Sn2Te3S (Cm)

This crystal was modelled from SnS2 (P63mc) by replacing 75% of the S by Te in an ordered pattern.

The geometry is from r2SCAN+D3(BJ) (VASP, 450 eV cutoff) under symmetry constraints. Single-point runs followed with LAK (VASP) and PBEsol+D3(BJ) (GPAW). Values from rev-vdW-DF2 (VASP) follow a separate relaxation.

Computing times, on virtual CPUs of a shared Intel Xeon server
Method | k-points | One run
r2SCAN+D3(BJ) (VASP) | 7×5×7 | not given
r2SCAN+D3(BJ) (GPAW) | 7×5×7 | 26 min on 8 CPUs
rev-vdW-DF2 (VASP) | 7×5×7 | not given
PBEsol+D3(BJ) (GPAW) | 7×5×7 | 9 min on 8 CPUs
LAK (VASP) | 7×5×7 | not given
One run is the wall time to compute the 12-atom cell from scratch, at fixed geometry with those k-points, plus any analysis of its bands, orbitals and charges, which differs between methods.

The formation energy's elemental references include the S8 molecule. The density of states is a broadened average over interpolated bands, and can be 20% or more from the value at the Fermi level itself.

Monoclinic, Cm (No. 8), with a = 26.776 Å, b = 3.989 Å, c = 6.955 Å, β = 104.2°
Te 2a (0.8779, 0, 0.212), 2a (0.3783, 0, 0.701), 2a (0.1310, 0, 0.784), 2a (0.6278, 0, 0.302), 2a (0.9926, 0, 0.998), 2a (0.2398, 0, 0.233)
S 2a (0.5060, 0, 0.522), 2a (0.7567, 0, 0.754)
Sn 2a (0.3109, 0, 0.967), 2a (0.8083, 0, 0.480), 2a (0.5635, 0, 0.893), 2a (0.0574, 0, 0.404)

Method | Formation energy (eV/atom) | Volume per atom (Å³) | Density of states within 0.4 eV of E_F (states/eV per atom)
r2SCAN+D3(BJ) | −0.205 | 30.01 | 0.33
rev-vdW-DF2 | −0.168 | 29.35 | 0.53
LAK | n/a | n/a | 0.27
PBEsol+D3(BJ) | n/a | n/a | 0.44

It has no band gap in r2SCAN+D3(BJ), and the states at the Fermi level are mainly Te p.